Relaxed structures: Ca4RhPd3

One point defect at a time was put into Ca4RhPd3: Rh vacancy; Rh-on-Pd antisite (site 1 of 3); Pd vacancy (site 3 of 3). The perfect cell has 32 atoms. Its lattice was held, and the atoms relaxed.

A neutral Rh vacancy in Ca4RhPd3 (P4/mmm), 32-atom cell, relaxed in r2SCAN:
{"group": "I4/mmm", "cell": {"a": 9.807, "c": 13.933}, "sites": [["Ca", "16n", 0, 0.2488, 0.3768], ["Ca", "16n", 0, 0.2536, 0.1252], ["Pd", "4d", 0, 0.5, 0.25], ["Pd", "4e", 0, 0, 0.2513], ["Pd", "8f", 0.25, 0.25, 0.25], ["Pd", "8h", 0.2483, 0.2483, 0.5], ["Rh", "2b", 0, 0, 0.5], ["Rh", "4c", 0, 0.5, 0]]}

A neutral Rh vacancy in Ca4RhPd3 (P4/mmm), 32-atom cell, relaxed in PBEsol:
{"group": "I4/mmm", "cell": {"a": 9.704, "c": 13.796}, "sites": [["Ca", "16n", 0, 0.249, 0.3766], ["Ca", "16n", 0, 0.2529, 0.1248], ["Pd", "4d", 0, 0.5, 0.25], ["Pd", "4e", 0, 0, 0.252], ["Pd", "8f", 0.25, 0.25, 0.25], ["Pd", "8h", 0.2474, 0.2474, 0.5], ["Rh", "2b", 0, 0, 0.5], ["Rh", "4c", 0, 0.5, 0]]}

A neutral Rh-on-Pd antisite (site 1 of 3) in Ca4RhPd3 (P4/mmm), 32-atom cell, relaxed in r2SCAN:
{"group": "I4/mmm", "cell": {"a": 9.807, "c": 13.933}, "sites": [["Ca", "16n", 0, 0.2475, 0.1255], ["Ca", "16n", 0, 0.2509, 0.3727], ["Pd", "2b", 0, 0, 0.5], ["Pd", "4c", 0, 0.5, 0], ["Pd", "8f", 0.25, 0.25, 0.25], ["Pd", "8h", 0.2499, 0.2499, 0], ["Rh", "2a", 0, 0, 0], ["Rh", "4d", 0, 0.5, 0.25], ["Rh", "4e", 0, 0, 0.2503]]}

A neutral Rh-on-Pd antisite (site 1 of 3) in Ca4RhPd3 (P4/mmm), 32-atom cell, relaxed in PBEsol:
{"group": "I4/mmm", "cell": {"a": 9.704, "c": 13.796}, "sites": [["Ca", "16n", 0, 0.2475, 0.1255], ["Ca", "16n", 0, 0.2508, 0.3728], ["Pd", "2b", 0, 0, 0.5], ["Pd", "4c", 0, 0.5, 0], ["Pd", "8f", 0.25, 0.25, 0.25], ["Pd", "8h", 0.2499, 0.2499, 0], ["Rh", "2a", 0, 0, 0], ["Rh", "4d", 0, 0.5, 0.25], ["Rh", "4e", 0, 0, 0.2504]]}

A neutral Pd vacancy (site 3 of 3) in Ca4RhPd3 (P4/mmm), 32-atom cell, relaxed in r2SCAN:
{"group": "I4/mmm", "cell": {"a": 9.807, "c": 13.933}, "sites": [["Ca", "16n", 0, 0.2509, 0.1271], ["Ca", "16n", 0, 0.2518, 0.3724], ["Pd", "2a", 0, 0, 0], ["Pd", "4c", 0, 0.5, 0], ["Pd", "4d", 0, 0.5, 0.25], ["Pd", "4e", 0, 0, 0.2486], ["Pd", "8h", 0.2482, 0.2482, 0], ["Rh", "8f", 0.25, 0.25, 0.25]]}

A neutral Pd vacancy (site 3 of 3) in Ca4RhPd3 (P4/mmm), 32-atom cell, relaxed in PBEsol:
{"group": "I4/mmm", "cell": {"a": 9.704, "c": 13.796}, "sites": [["Ca", "16n", 0, 0.2509, 0.127], ["Ca", "16n", 0, 0.2511, 0.3728], ["Pd", "2a", 0, 0, 0], ["Pd", "4c", 0, 0.5, 0], ["Pd", "4d", 0, 0.5, 0.25], ["Pd", "4e", 0, 0, 0.2478], ["Pd", "8h", 0.2473, 0.2473, 0], ["Rh", "8f", 0.25, 0.25, 0.25]]}
